CrTiNbN3 (P-3m1)

This crystal was built from CrTiNbN3 (P3m1; itself made from NbN by substitution) by rearranging the Ti and Nb atoms into a pattern of space group P-3m1.

Structure relaxed by PBEsol in the program VASP. Also run on that structure: MS2 (VASP). Relaxed separately: the machine-learned potential PET-OMat-S.

Computing times, on virtual CPUs of a shared server
Method | k-points | One run
PBEsol (VASP) | 12×12×2 | 3.4 min on 4 CPUs
MS2 (VASP) | 12×12×2 | 12 min on 4 CPUs
PET-OMat-S | n/a | under 1 s on 1 CPU
One run is the wall time to compute the 12-atom cell from scratch, at fixed geometry with those k-points, plus any analysis of its bands, orbitals and charges, which differs between methods.

A machine-learned potential finds that this structure, once disturbed, distorts and gains at least 6 meV per atom. The spins were started parallel, and another order may lie lower.

data_CrTiNbN3
_symmetry_space_group_name_H-M 'P-3m1'
_symmetry_Int_Tables_number 164
_cell_length_a 3.003
_cell_length_b 3.003
_cell_length_c 14.465
_cell_angle_alpha 90
_cell_angle_beta 90
_cell_angle_gamma 120
loop_
_atom_site_label
_atom_site_fract_x
_atom_site_fract_y
_atom_site_fract_z
N1 0.3333 0.6667 0.4242
N2 0.6667 0.3333 0.0768
N3 0 0 0.2404
Ti1 0.3333 0.6667 0.1591
Nb1 0.6667 0.3333 0.3312
Cr1 0 0 0
Cr2 0 0 0.5

Property | Method and value
Formation energy (eV/atom) | PBEsol gives −1.243, PET-OMat-S gives −1.056
Spin moment per atom (μB) | PBEsol gives 0.37, MS2 gives 0.40
Volume per atom (Å³) | PBEsol gives 9.42, PET-OMat-S gives 9.79
Bulk modulus (GPa) | PET-OMat-S gives 251

It has no band gap in PBEsol, and the states at the Fermi level are mainly Cr d, Nb d and Ti d.

At 0 K, PET-OMat-S finds it unstable, with imaginary vibration in a supercell of 48 atoms (down to 170i cm⁻¹).